Trigonal Ge2Si5C5 from first principles

The starting structure is that of C (P6_3/mmc), with 1/6 of the C replaced by Ge and 5/12 of the C replaced by Si in one ordered arrangement.

rev-vdW-DF2: plane-wave DFT (VASP), gave the structure

Computing times, on virtual CPUs of a shared server
Method | k-points | One run
rev-vdW-DF2 (VASP) | 12×12×2 | not given
r2SCAN (GPAW) | 12×12×2 | 5.1 min on 4 CPUs
One run is the wall time to compute the 12-atom cell from scratch, at fixed geometry with those k-points, plus any analysis of its bands, orbitals and charges, which differs between methods.

A machine-learned potential finds that this structure, once disturbed, distorts and gains at least 310 meV per atom. The density of states is a broadened average over interpolated bands, and can be 20% or more from the value at the Fermi level itself. The formation energy's elemental references include diamond-cubic C.

Property | rev-vdW-DF2
Formation energy (eV/atom) | 0.817
Volume per atom (Å³) | 13.60
Density of states within 0.4 eV of E_F (states/eV per atom) | 0.19

It has no band gap in rev-vdW-DF2, and the states at the Fermi level are mainly Si p and C p.

In rev-vdW-DF2 it is unstable against its elements.

The crystal is trigonal (P3m1). Its primitive cell in POSCAR format:
Ge2Si5C5
1.0
2.9718 0 0
-1.4859 2.5736 0
0 0 21.334
C Si Ge
5 5 2
Direct
0.3333 0.6667 0.1246
0 0 0.5811
0.3333 0.6667 0.4291
0.6667 0.3333 0.5811
0.3333 0.6667 0.733
0 0 0.2856
0 0 0.4273
0 0 0.736
0 0 0.8769
0.6667 0.3333 0.9676
0 0 0.0701
0.6667 0.3333 0.1875